Relaxed structures: LaRhGe

Films of LaRhGe with (110) faces were cut to different thicknesses. Each has the bulk's composition, and bare surfaces. Indices refer to the conventional cell of the ordered crystal (I41md). The in-plane lattice was held at the bulk's, and all atoms relaxed.

The (110) surface of LaRhGe (I41md), 4.6 Å film, relaxed in r2SCAN:
9
Lattice="6.1963 0 0 -3.0981 7.0746 0 0 0 16.06" pbc="T T F"
Ge 2.996 5.929 6.498
La 0.023 7.039 6.46
Rh 0.247 1.133 7.321
Ge 4.647 2.633 8.03
La 1.549 3.623 8.03
Rh -1.549 5.019 8.03
Rh 2.852 1.133 8.739
Ge 0.102 5.929 9.562
La 3.075 7.039 9.6

The (110) surface of LaRhGe (I41md), 4.6 Å film, relaxed in PBEsol:
9
Lattice="6.12 0 0 -3.06 7.0384 0 0 0 16.06" pbc="T T F"
Ge 2.923 5.898 6.5
La 0.009 6.994 6.47
Rh 0.275 1.119 7.317
Ge 4.59 2.612 8.03
La 1.53 3.623 8.03
Rh -1.53 5.015 8.03
Rh 2.785 1.119 8.743
Ge 0.137 5.898 9.56
La 3.051 6.994 9.59

The (110) surface of LaRhGe (I41md), 6.1 Å film, relaxed in r2SCAN:
12
Lattice="6.1963 0 0 -3.0981 7.0746 0 0 0 17.59" pbc="T T F"
La 1.528 3.397 7.057
La -0.021 6.934 7.057
Ge 4.458 2.545 7.386
Ge 2.909 6.083 7.384
Rh 0.21 1.321 8.18
Rh -1.34 4.858 8.18
Rh 3.307 1.32 9.41
Rh 1.759 4.858 9.41
Ge 1.36 2.546 10.206
Ge -0.189 6.083 10.204
La 4.627 3.397 10.533
La 3.077 6.934 10.533

The (110) surface of LaRhGe (I41md), 6.1 Å film, relaxed in PBEsol:
12
Lattice="6.12 0 0 -3.06 7.0384 0 0 0 17.59" pbc="T T F"
La 1.503 3.382 7.076
La -0.028 6.901 7.076
Ge 4.398 2.533 7.388
Ge 2.868 6.052 7.388
Rh 0.219 1.311 8.193
Rh -1.311 4.83 8.192
Rh 3.279 1.311 9.397
Rh 1.749 4.83 9.397
Ge 1.338 2.533 10.202
Ge -0.192 6.052 10.202
La 4.562 3.382 10.514
La 3.033 6.901 10.514

The (110) surface of LaRhGe (I41md), 7.6 Å film, relaxed in r2SCAN:
15
Lattice="6.1963 0 0 -3.0981 7.0746 0 0 0 19.12" pbc="T T F"
Ge 3.037 5.9 6.517
La -0.094 7.05 6.69
Rh 0.106 1.179 6.853
Rh -1.472 4.892 7.934
Ge 4.614 2.493 7.951
La 1.529 3.532 8.009
La 0 0.097 9.56
Rh 3.098 1.389 9.56
Ge 0 5.961 9.56
La -1.529 3.532 11.111
Ge 1.582 2.493 11.169
Rh 1.472 4.892 11.186
Rh -0.106 1.179 12.267
La 0.094 7.05 12.43
Ge 3.159 5.9 12.603

The (110) surface of LaRhGe (I41md), 7.6 Å film, relaxed in PBEsol:
15
Lattice="6.12 0 0 -3.06 7.0384 0 0 0 19.12" pbc="T T F"
Ge 2.938 5.819 6.483
La 2.975 0.015 6.74
Rh 0.2 1.094 6.97
Rh -1.486 4.904 7.934
Ge 4.611 2.504 7.958
La 1.522 3.534 8.066
La 0 0.077 9.56
Rh 3.06 1.406 9.56
Ge 0 5.943 9.56
La -1.522 3.534 11.054
Ge 1.509 2.504 11.162
Rh 1.486 4.904 11.186
Rh -0.2 1.094 12.15
La 3.145 0.015 12.38
Ge 3.182 5.819 12.637
